Relaxed structures: ZnSe

One point defect at a time was put into ZnSe: Se vacancy; Zn-on-Se antisite; Li interstitial. The perfect cell has 36 atoms. Its lattice was held, and the atoms relaxed.

A neutral Se vacancy in ZnSe (P63mc), 36-atom cell, relaxed in PBE (GPAW):
35
Lattice="6.0651 3.5017 -6.6396 6.0651 -3.5017 6.6396 0 -7.0033 -6.6396" pbc="T T T"
Se 8.066 -4.704 -10.811
Se 4.065 -4.46 -10.743
Se 2.052 -5.852 -7.49
Se 10.051 -5.865 -7.476
Se 6.061 -5.829 -7.456
Se 4.048 -2.304 -7.515
Se 6.041 1.147 -7.524
Se 8.036 -2.304 -7.444
Zn 4.056 -4.616 -6.67
Zn 8.056 -4.632 -6.59
Zn 5.969 -1.109 -6.565
Se 4.06 -4.626 -4.168
Se 6.072 -8.171 -4.125
Se 8.138 -4.635 -4.134
Se 1.854 -1.277 -4.1
Se 10.114 -1.234 -4.134
Se 6.01 -1.131 -4.1
Zn 10.545 -5.282 -3.396
Zn 11.822 -3.062 -3.393
Zn 6.122 -5.803 -3.34
Zn 3.948 -2.267 -3.311
Zn 8.044 -2.304 -3.307
Zn 5.972 1.222 -3.309
Zn 2.367 -6.035 -3.176
Se 6.066 -5.765 -0.834
Se 4.039 -2.333 -0.817
Se 8.089 -2.331 -0.798
Zn 6.042 -8.153 -0.541
Zn 1.983 -1.205 -0.038
Zn 6.067 -1.166 0.021
Zn 3.999 -4.659 0.05
Zn 8.149 -4.661 0.093
Zn 10.139 -1.216 0.083
Zn 8.153 -2.37 3.248
Zn 4.051 -2.404 3.296

A neutral Zn-on-Se antisite in ZnSe (P63mc), 36-atom cell, spin-polarized, relaxed in PBE (GPAW):
{"group": "R3m", "cell": {"a": 12.13, "c": 19.919}, "sites": [["Se", "3a", 0, 0, 0.3182], ["Se", "3a", 0, 0, 0.9864], ["Se", "9b", 0.1091, 0.5545, 0.4885], ["Se", "9b", 0.1109, 0.5554, 0.819], ["Se", "9b", 0.111, 0.222, 0.4842], ["Se", "18c", 0.0025, 0.3355, 0.3196], ["Zn", "3a", 0, 0, 0.1109], ["Zn", "3a", 0, 0, 0.4425], ["Zn", "3a", 0, 0, 0.6583], ["Zn", "3a", 0, 0, 0.7835], ["Zn", "9b", 0.1092, 0.5546, 0.2745], ["Zn", "9b", 0.1095, 0.5548, 0.6127], ["Zn", "9b", 0.1108, 0.5554, 0.9437], ["Zn", "18c", 0.0002, 0.3346, 0.4441]]}

A neutral Li interstitial in ZnSe (P63mc), 36-atom cell, relaxed in PBE (GPAW):
{"group": "R3m", "cell": {"a": 12.13, "c": 19.919}, "sites": [["Li", "3a", 0, 0, 0.9379], ["Se", "9b", 0.1102, 0.5551, 0.8745], ["Se", "9b", 0.1109, 0.2219, 0.875], ["Se", "9b", 0.1111, 0.2221, 0.542], ["Se", "9b", 0.2164, 0.1082, 0.3762], ["Se", "9b", 0.2203, 0.1102, 0.0405], ["Se", "9b", 0.2221, 0.111, 0.7079], ["Zn", "9b", 0.0998, 0.5499, 0.6693], ["Zn", "9b", 0.1094, 0.5547, 0.999], ["Zn", "9b", 0.1107, 0.5553, 0.3333], ["Zn", "9b", 0.2187, 0.1093, 0.166], ["Zn", "9b", 0.2207, 0.4413, 0.4986], ["Zn", "9b", 0.221, 0.1105, 0.5011]]}
